Relaxed structures: BaRh3Pb2

Superlattices of BaRh3Pb2 and BaCo3Pb2 were built with (0001) interfaces. Each has n planes of Rh and then n of Co, and n was varied. Indices refer to the conventional cell of the ordered crystal (P6/mmm). Each stands free: its atoms and lattice relaxed, so the two kinds of layer share one in-plane lattice. The two pure crystals are given unstrained, in the same structure.

BaRh3Pb2 (P6/mmm), unstable to distortion according to a learned potential, relaxed in PBEsol:
{"group": "P6/mmm", "cell": {"a": 6.032, "c": 4.12}, "sites": [["Ba", "1a", 0, 0, 0], ["Pb", "2c", "1/3", "2/3", 0], ["Rh", "3g", 0, 0.5, 0.5]]}

BaRh3Pb2 (P6/mmm), unstable to distortion according to a learned potential, relaxed in HSE06:
{"group": "P6/mmm", "cell": {"a": 6.135, "c": 4.06}, "sites": [["Ba", "1a", 0, 0, 0], ["Pb", "2c", "1/3", "2/3", 0], ["Rh", "3g", 0, 0.5, 0.5]]}

BaRh3Pb2 (P6/mmm), unstable to distortion according to a learned potential, relaxed in HISS:
{"group": "P6/mmm", "cell": {"a": 6.127, "c": 4.033}, "sites": [["Ba", "1a", 0, 0, 0], ["Pb", "2c", "1/3", "2/3", 0], ["Rh", "3g", 0, 0.5, 0.5]]}

Ba2Co3Rh3Pb4 (P6/mmm), 1 + 1 superlattice, spin-polarized, unstable to distortion according to a learned potential, relaxed in PBEsol:
{"group": "P6/mmm", "cell": {"a": 5.924, "c": 8.151}, "sites": [["Ba", "2e", 0, 0, 0.2632], ["Co", "3f", 0, 0.5, 0], ["Pb", "4h", "1/3", "2/3", 0.24], ["Rh", "3g", 0, 0.5, 0.5]]}

Ba2Co3Rh3Pb4 (P6/mmm), 1 + 1 superlattice, spin-polarized, unstable to distortion according to a learned potential, relaxed in HSE06 (doubtful):
{"group": "P6/mmm", "cell": {"a": 6.09, "c": 8.589}, "sites": [["Ba", "2e", 0, 0, 0.2919], ["Co", "3f", 0, 0.5, 0], ["Pb", "4h", "1/3", "2/3", 0.2551], ["Rh", "3g", 0, 0.5, 0.5]]}

Ba2Co3Rh3Pb4 (P6/mmm), 2 + 2 superlattice, spin-polarized, unstable to distortion according to a learned potential, relaxed in PBEsol:
{"group": "P6/mmm", "cell": {"a": 5.924, "c": 16.318}, "sites": [["Ba", "1a", 0, 0, 0], ["Ba", "1b", 0, 0, 0.5], ["Ba", "2e", 0, 0, 0.265], ["Co", "6i", 0, 0.5, 0.1208], ["Pb", "2c", "1/3", "2/3", 0], ["Pb", "2d", "1/3", "2/3", 0.5], ["Pb", "4h", "1/3", "2/3", 0.2405], ["Rh", "6i", 0, 0.5, 0.3712]]}

Ba2Co3Rh3Pb4 (P6/mmm), 2 + 2 superlattice, spin-polarized, unstable to distortion according to a learned potential, relaxed in HSE06 (doubtful):
{"group": "P6/mmm", "cell": {"a": 6.118, "c": 16.994}, "sites": [["Ba", "1a", 0, 0, 0], ["Ba", "1b", 0, 0, 0.5], ["Ba", "2e", 0, 0, 0.2855], ["Co", "6i", 0, 0.5, 0.1292], ["Pb", "2c", "1/3", "2/3", 0], ["Pb", "2d", "1/3", "2/3", 0.5], ["Pb", "4h", "1/3", "2/3", 0.2548], ["Rh", "6i", 0, 0.5, 0.3778]]}

Ba2Co3Rh3Pb4 (P6/mmm), 2 + 2 superlattice, spin-polarized, unstable to distortion according to a learned potential, relaxed in HISS (doubtful):
{"group": "P6/mmm", "cell": {"a": 6.122, "c": 17.0}, "sites": [["Ba", "1a", 0, 0, 0], ["Ba", "1b", 0, 0, 0.5], ["Ba", "2e", 0, 0, 0.2869], ["Co", "6i", 0, 0.5, 0.1309], ["Pb", "2c", "1/3", "2/3", 0], ["Pb", "2d", "1/3", "2/3", 0.5], ["Pb", "4h", "1/3", "2/3", 0.2569], ["Rh", "6i", 0, 0.5, 0.3787]]}
